Computed properties of In3AlP3Bi (Amm2)

In3AlP3Bi was built from In3AlP3Sb (Amm2; itself made from InP by substitution) by replacing Sb by Bi.

How was it computed?
Structure relaxed by PBE in the program VASP. Relaxed separately: the machine-learned potential PET-OMat-S.

Computing times, on virtual CPUs of a shared server
Method | k-points | One run
PBE (VASP) | 10×6×6 | 5 min on 1 CPU
LAK (VASP) | 10×6×6 | 5.3 min on 6 CPUs
PET-OMat-S | n/a | under 1 s on 1 CPU
One run is the wall time to compute the 8-atom cell from scratch, at fixed geometry with those k-points, plus any analysis of its bands, orbitals and charges, which differs between methods.

A machine-learned potential finds that this structure, once disturbed, distorts and gains at least 59 meV per atom. The density of states is a broadened average over interpolated bands, and can be 20% or more from the value at the Fermi level itself. The formation energy's elemental references include orthorhombic P.

Where are the atoms?
data_In3AlP3Bi
_symmetry_space_group_name_H-M 'Amm2'
_symmetry_Int_Tables_number 38
_cell_length_a 4.152
_cell_length_b 10.289
_cell_length_c 9.051
_cell_angle_alpha 90
_cell_angle_beta 90
_cell_angle_gamma 90
loop_
_atom_site_label
_atom_site_fract_x
_atom_site_fract_y
_atom_site_fract_z
Al1 0.5 0 0.6243
P1 0 0 0.7814
P2 0.5 0.1908 0.4723
In1 0 0.2567 0.1544
In2 0.5 0 0.0126
Bi1 0 0 0.3282

What does the calculation predict?
Method | Formation energy (eV/atom) | Volume per atom (Å³) | Density of states at E_F (states/eV per atom)
PBE | −0.025 | 24.17 | 0.20
PET-OMat-S | −0.016 | 24.68 | n/a

It has no band gap in PBE. Local-orbital LDA in the program CP2K disagrees on the volume per atom, giving 22.05 Å³. The tight-binding model GFN1-xTB has no result, as it failed a test of convergence.

What is known of its stability?
At 0 K, PET-OMat-S finds it unstable, with imaginary vibration at the zone centre (down to 87i cm⁻¹).